Relaxed structures: TaNbCo4

In TaNbCo4, the spins of the Co atoms were started parallel, alternating in sign from one plane of Co to the next, or absent. The atoms, the lattice and the sizes of the moments relaxed in each state.

TaNbCo4 (P-6m2), spins ferromagnetic, relaxed in PBEsol (VASP):
{"group": "P-6m2", "cell": {"a": 4.697, "c": 7.653}, "sites": [["Co", "2i", "2/3", "1/3", 0.2498], ["Co", "3j", 0.0027, 0.5013, 0], ["Co", "3k", 0.3314, 0.1657, 0.5], ["Nb", "2g", 0, 0, 0.184], ["Ta", "2h", "1/3", "2/3", 0.3151]]}

TaNbCo4 (P-6m2), spins alternating (11-20) planes, relaxed in PBEsol (VASP):
{"group": "P-6m2", "cell": {"a": 4.696, "c": 7.654}, "sites": [["Co", "2g", 0, 0, 0.2498], ["Co", "3j", 0.168, 0.336, 0], ["Co", "3k", 0.3352, 0.1676, 0.5], ["Nb", "2i", "2/3", "1/3", 0.184], ["Ta", "2h", "1/3", "2/3", 0.3152]]}

TaNbCo4 (P-6m2), no spin, relaxed in PBEsol (VASP):
{"group": "P-6m2", "cell": {"a": 4.694, "c": 7.658}, "sites": [["Co", "2i", "2/3", "1/3", 0.2498], ["Co", "3j", 0.0025, 0.5012, 0], ["Co", "3k", 0.3317, 0.1658, 0.5], ["Nb", "2g", 0, 0, 0.1839], ["Ta", "2h", "1/3", "2/3", 0.3154]]}
